Relaxed structures: BiNbO4

The amount of H in BiNbO4 was varied, by putting it in place of one O atom (site 8 of 8) in cells of 48 and 24 atoms. In each cell the atoms and the lattice relaxed.

H substituting for O (site 8 of 8) in BiNbO4 (P-1), 3.12% H, relaxed in r2SCAN:
48
Lattice="5.5847 7.4539 0.0302 5.564 -1.993 -7.5807 -5.5685 -1.4695 -7.6699" pbc="T T T"
Bi 0.917 -2.051 -14.581
O 5.825 3.46 -13.913
O 2.357 0.246 -13.421
O -0.242 -1.698 -12.523
Bi 4.103 3.799 -12.316
O 1.89 2.476 -11.795
O 3.757 -0.29 -11.004
Bi 1.404 -1.529 -10.461
O 5.826 3.96 -10.274
O 8.445 4.254 -10.095
Nb 1.489 2.735 -9.967
O 2.853 4.485 -10.028
Nb 7.098 2.47 -9.928
O 5.908 1.047 -9.694
O 0.36 1.258 -9.74
O 3.196 1.954 -9.288
Nb 4.082 0.272 -9.156
Nb -1.454 0.548 -9.105
O -0.308 -1.208 -8.931
O -3.012 -0.493 -8.732
O 2.574 -0.835 -8.645
Bi 4.409 4.309 -8.434
O 1.065 3.357 -8.007
O 6.764 3.036 -7.944
O 4.526 0.574 -7.217
O -1.149 0.93 -7.246
Bi 1.182 -0.372 -6.737
O 2.989 4.859 -6.613
O 8.597 4.507 -6.49
O 5.902 5.155 -6.271
Nb 1.495 3.78 -6.188
Nb 7.04 3.449 -6.109
O 2.398 2.06 -5.932
O 5.242 2.686 -5.473
O -0.34 3.021 -5.5
Nb -1.453 1.588 -5.356
Nb 4.066 1.267 -5.264
O 2.698 -0.504 -5.124
H -2.752 -0.342 -5.145
O -0.261 0.043 -4.926
Bi 4.09 5.613 -4.628
O 1.864 4.24 -4.22
O 3.687 1.486 -3.404
Bi 1.565 0.188 -2.925
O 5.776 5.662 -2.71
O 3.258 3.721 -1.751
O -0.217 0.559 -1.223
Bi 4.415 6.064 -0.85

H substituting for O (site 8 of 8) in BiNbO4 (P-1), 3.12% H, relaxed in PBEsol:
48
Lattice="5.5438 7.4247 -0.0087 5.5381 -1.957 -7.5249 -5.5171 -1.432 -7.5976" pbc="T T T"
Bi 0.996 -1.985 -14.438
O 5.804 3.487 -13.83
O 2.319 0.26 -13.368
O -0.206 -1.614 -12.388
Bi 4.083 3.834 -12.21
O 1.936 2.48 -11.73
O 3.688 -0.227 -10.928
Bi 1.417 -1.471 -10.408
O 5.793 3.96 -10.265
O 8.401 4.268 -10.051
O 2.859 4.491 -9.994
Nb 7.075 2.503 -9.853
Nb 1.518 2.758 -9.88
O 5.902 1.051 -9.671
O 0.404 1.255 -9.696
O 3.226 2.011 -9.201
Nb 4.097 0.297 -9.098
Nb -1.416 0.576 -9.075
O -0.27 -1.159 -8.844
O 2.579 -0.77 -8.554
O -2.967 -0.445 -8.636
Bi 4.416 4.303 -8.369
O 1.034 3.354 -7.976
O 6.676 3.045 -7.919
O 4.539 0.642 -7.163
O -1.088 0.966 -7.186
Bi 1.156 -0.317 -6.73
O 2.969 4.848 -6.603
O 8.534 4.492 -6.5
O 5.848 5.157 -6.246
Nb 6.979 3.463 -6.061
Nb 1.48 3.787 -6.131
O 2.351 2.039 -5.926
O 5.177 2.741 -5.424
O -0.358 3.059 -5.443
Nb 4.034 1.277 -5.267
Nb -1.456 1.606 -5.34
O 2.686 -0.467 -5.091
H -2.765 -0.286 -5.128
O -0.262 0.092 -4.845
Bi 4.082 5.598 -4.597
O 1.899 4.208 -4.212
O 3.644 1.519 -3.384
Bi 1.544 0.193 -2.935
O 5.746 5.625 -2.765
O 3.267 3.745 -1.717
O -0.21 0.574 -1.23
Bi 4.4 6.03 -0.84

H substituting for O (site 8 of 8) in BiNbO4 (P-1), 3.12% H, relaxed in HSE06:
48
Lattice="5.5748 7.451 0.0325 5.5561 -1.996 -7.5781 -5.572 -1.4612 -7.6784" pbc="T T T"
Bi 0.857 -2.056 -14.612
O 5.814 3.451 -13.914
O 2.375 0.279 -13.411
O -0.279 -1.711 -12.566
Bi 4.08 3.808 -12.342
O 1.854 2.49 -11.79
O 3.806 -0.281 -11.013
Bi 1.412 -1.546 -10.447
O 5.825 3.969 -10.232
O 8.433 4.242 -10.079
Nb 1.47 2.745 -9.984
O 2.85 4.49 -10.043
Nb 7.084 2.464 -9.932
O 5.88 1.081 -9.66
O 0.319 1.312 -9.726
O 3.168 1.947 -9.309
Nb 4.06 0.291 -9.16
Nb -1.465 0.556 -9.096
O -0.327 -1.192 -8.955
O -3.02 -0.493 -8.754
O 2.55 -0.821 -8.683
Bi 4.388 4.332 -8.459
O 1.107 3.377 -8.002
O 6.769 3.039 -7.922
O -1.172 0.921 -7.266
O 4.477 0.56 -7.222
Bi 1.175 -0.392 -6.71
O 2.987 4.858 -6.578
O 8.583 4.507 -6.472
O 5.901 5.138 -6.26
Nb 1.484 3.776 -6.199
Nb 7.034 3.441 -6.121
O 2.409 2.082 -5.91
O 5.259 2.64 -5.483
O -0.32 2.988 -5.545
Nb -1.455 1.587 -5.358
Nb 4.059 1.264 -5.26
O 2.679 -0.506 -5.112
H -2.763 -0.329 -5.126
O -0.283 0.028 -4.971
Bi 4.053 5.615 -4.652
O 1.825 4.248 -4.205
O 3.692 1.467 -3.41
Bi 1.601 0.182 -2.923
O 5.781 5.671 -2.673
O 3.221 3.693 -1.753
O -0.236 0.57 -1.207
Bi 4.417 6.071 -0.873

H substituting for O (site 8 of 8) in BiNbO4 (P-1), 6.25% H, relaxed in r2SCAN:
24
Lattice="5.5495 -0.2397 0.0286 0.0505 7.7311 -0.0227 -0.0143 1.7252 7.6083" pbc="T T T"
O 4.527 2.344 0.391
Bi 0.971 1.367 0.675
O 3.003 6.583 1.037
O 0.27 7.173 1.28
Nb 1.506 5.495 1.515
O 2.37 3.726 1.744
O 5.206 4.498 2.109
Nb 4.109 3.046 2.261
H 2.784 1.135 2.497
O 5.281 1.503 2.735
Bi 4.128 7.339 2.97
O 1.858 5.959 3.419
O 3.756 3.209 4.193
Bi 1.46 1.942 4.764
O 0.226 7.701 4.876
O 2.869 8.001 5.144
Nb 1.502 6.246 5.323
O 0.384 4.735 5.504
O 3.26 5.479 5.892
Nb 4.102 3.788 6.035
O 5.346 2.024 6.42
O 2.562 2.7 6.542
Bi 4.413 7.808 6.819
O 1.136 6.799 7.227

H substituting for O (site 8 of 8) in BiNbO4 (P-1), 6.25% H, relaxed in PBEsol:
24
Lattice="5.5077 -0.2417 0.0232 0.0455 7.6849 -0.0537 -0.0238 1.6844 7.5677" pbc="T T T"
O 4.512 2.363 0.381
Bi 1.014 1.376 0.696
O 2.971 6.515 0.984
O 0.27 7.121 1.264
Nb 1.467 5.45 1.486
O 2.295 3.652 1.69
O 5.128 4.493 2.1
Nb 4.047 3.017 2.23
H 2.726 1.149 2.451
O 5.234 1.506 2.74
Bi 4.092 7.269 2.942
O 1.88 5.876 3.37
O 3.679 3.195 4.162
Bi 1.441 1.936 4.722
O 0.208 7.598 4.781
O 2.838 7.923 5.068
Nb 1.504 6.181 5.269
O 0.405 4.645 5.436
O 3.257 5.447 5.867
Nb 4.088 3.732 5.998
O 5.298 1.988 6.369
O 2.545 2.664 6.531
Bi 4.378 7.713 6.762
O 1.075 6.721 7.151

H substituting for O (site 8 of 8) in BiNbO4 (P-1), 6.25% H, relaxed in HSE06:
24
Lattice="5.5497 -0.2394 0.0296 0.0517 7.75 -0.0211 -0.0125 1.7309 7.5893" pbc="T T T"
O 4.512 2.308 0.388
Bi 0.934 1.347 0.656
O 3.013 6.602 1.057
O 0.275 7.175 1.272
Nb 1.514 5.507 1.515
O 2.411 3.772 1.741
O 5.249 4.455 2.067
Nb 4.12 3.047 2.255
H 2.778 1.147 2.52
O 5.265 1.488 2.705
Bi 4.109 7.375 2.954
O 1.821 5.988 3.419
O 3.81 3.219 4.179
Bi 1.479 1.918 4.755
O 0.248 7.736 4.888
O 2.883 8.014 5.133
Nb 1.494 6.269 5.317
O 0.354 4.801 5.528
O 3.227 5.471 5.879
Nb 4.09 3.81 6.019
O 5.343 2.036 6.404
O 2.555 2.709 6.5
Bi 4.426 7.847 6.806
O 1.156 6.855 7.214
